Relaxed structures: Mg3La3PdIn2

The outermost plane of In on both faces of a (10-10) film of Mg3La3PdIn2 was replaced by Al, Ga or Sn. The film has 18 atoms in its cell. They relaxed, at the in-plane lattice that an earlier step gave it.

A (10-10) film of Mg3La3PdIn2, about 13 Å thick (on the ordered crystal's own axes), relaxed in PBEsol:
18
Lattice="7.6115 0 0 0 4.6989 0 0 0 24.8638" pbc="T T F"
La 2.329 0 6.644
In 0.031 2.349 6.883
Mg 4.748 2.349 7.76
Pd 3.748 0 9.147
La 6.867 0 9.082
Mg 2.055 2.349 9.167
Mg 4.658 2.349 10.703
In 7.57 2.349 11.302
La 2.244 0 11.783
La 6.05 0 13.081
In 3.764 2.349 13.562
Mg 0.852 2.349 14.161
Pd 7.554 0 15.717
Mg 5.861 2.349 15.697
La 3.062 0 15.782
Mg 0.943 2.349 17.104
In 3.837 2.349 17.981
La 6.134 0 18.22

A (10-10) film of Mg3La3PdIn2, about 13 Å thick (on the ordered crystal's own axes), with Al for the outermost In, relaxed in PBEsol:
18
Lattice="7.6115 0 0 0 4.6989 0 0 0 24.5779" pbc="T T F"
La 2.212 0 6.559
Al 0.059 2.349 6.927
Mg 4.765 2.349 7.597
La 6.88 0 8.919
Pd 3.754 0 9.008
Mg 2.058 2.349 9.037
Mg 4.673 2.349 10.548
In 7.592 2.349 11.159
La 2.259 0 11.652
La 6.065 0 12.926
In 3.787 2.349 13.419
Mg 0.867 2.349 14.03
Mg 5.864 2.349 15.541
Pd 7.56 0 15.57
La 3.074 0 15.659
Mg 0.959 2.349 16.981
Al 3.865 2.349 17.651
La 6.018 0 18.019

A (10-10) film of Mg3La3PdIn2, about 13 Å thick (on the ordered crystal's own axes), with Ga for the outermost In, relaxed in PBEsol:
18
Lattice="7.6115 0 0 0 4.6989 0 0 0 24.5779" pbc="T T F"
La 2.104 0 6.591
Ga 0.08 2.349 7.055
Mg 4.787 2.349 7.56
La 6.873 0 8.918
Pd 3.763 0 8.973
Mg 2.082 2.349 9.058
Mg 4.684 2.349 10.537
In 7.607 2.349 11.165
La 2.271 0 11.65
La 6.077 0 12.928
In 3.801 2.349 13.413
Mg 0.878 2.349 14.041
Mg 5.888 2.349 15.52
Pd 7.568 0 15.605
La 3.068 0 15.66
Mg 0.981 2.349 17.018
Ga 3.886 2.349 17.523
La 5.91 0 17.987

A (10-10) film of Mg3La3PdIn2, about 13 Å thick (on the ordered crystal's own axes), with Sn for the outermost In, relaxed in PBEsol:
18
Lattice="7.6115 0 0 0 4.6989 0 0 0 24.5779" pbc="T T F"
La 2.244 0 6.447
Sn 0.112 2.349 6.743
Mg 4.757 2.349 7.589
Pd 3.755 0 8.948
La 6.875 0 8.893
Mg 2.04 2.349 9.011
Mg 4.649 2.349 10.551
In 7.576 2.349 11.178
La 2.244 0 11.629
La 6.05 0 12.949
In 3.77 2.349 13.4
Mg 0.843 2.349 14.027
Pd 7.561 0 15.63
Mg 5.846 2.349 15.567
La 3.069 0 15.685
Mg 0.951 2.349 16.989
Sn 3.918 2.349 17.835
La 6.049 0 18.13
